Relaxed structures: Ti2VSi3

Films of Ti2VSi3 with (010) faces were cut to different thicknesses. Each has the bulk's composition, and bare surfaces. Indices refer to the conventional cell of the ordered crystal (Amm2). The in-plane lattice was held at the bulk's, and all atoms relaxed.

The (010) surface of Ti2VSi3 (Amm2), 3.7 Å film, spin-polarized, relaxed in PBEsol (GPAW):
12
Lattice="3.5444 0 0 0 12.3964 0 0 0 14.8679" pbc="T T F"
Ti 1.772 5 6.365
Si 0 3.028 6.471
Ti 0 7.321 6.486
Si 1.772 1.032 6.571
V 1.772 9.468 6.615
Si 0 11.341 6.632
Si 0 5.143 8.236
V 1.772 3.269 8.253
Si 1.772 7.23 8.297
Ti 0 1.123 8.382
Si 0 9.226 8.397
Ti 1.772 11.198 8.502

The (010) surface of Ti2VSi3 (Amm2), 5.6 Å film, relaxed in PBEsol (GPAW):
18
Lattice="3.5444 0 0 0 12.3964 0 0 0 16.7358" pbc="T T F"
Si 1.772 1.34 6.472
Si 0 3.046 6.503
Ti 1.772 5.002 6.489
Si 0 11.11 6.498
Ti 0 7.242 6.571
V 1.772 9.339 6.719
Ti 0 1.098 8.368
V 1.772 3.253 8.368
Si 0 5.233 8.368
Si 1.772 7.234 8.368
Si 0 9.213 8.368
Ti 1.772 11.378 8.368
V 1.772 9.339 10.016
Si 0 3.046 10.233
Ti 1.772 5.002 10.247
Ti 0 7.242 10.164
Si 0 11.11 10.237
Si 1.772 1.34 10.264

The (010) surface of Ti2VSi3 (Amm2), 7.5 Å film, relaxed in PBEsol (GPAW):
24
Lattice="3.5444 0 0 0 12.3964 0 0 0 18.6036" pbc="T T F"
Si 0 11.011 6.411
Si 1.772 1.447 6.464
Ti 1.772 5.001 6.53
Si 0 3.085 6.606
Ti 0 7.208 6.603
V 1.772 9.292 6.686
Ti 1.772 11.355 8.241
Ti 0 1.057 8.354
Si 0 5.233 8.403
Si 1.772 7.244 8.401
Si 0 9.181 8.366
V 1.772 3.264 8.526
V 1.772 9.462 10.077
Si 1.772 1.046 10.203
Si 0 2.983 10.238
Ti 0 7.256 10.249
Si 0 11.431 10.201
Ti 1.772 5.157 10.363
V 1.772 3.093 11.917
Ti 0 1.01 12.001
Si 0 9.283 11.998
Si 1.772 7.645 12.139
Ti 1.772 11.199 12.073
Si 0 4.813 12.193
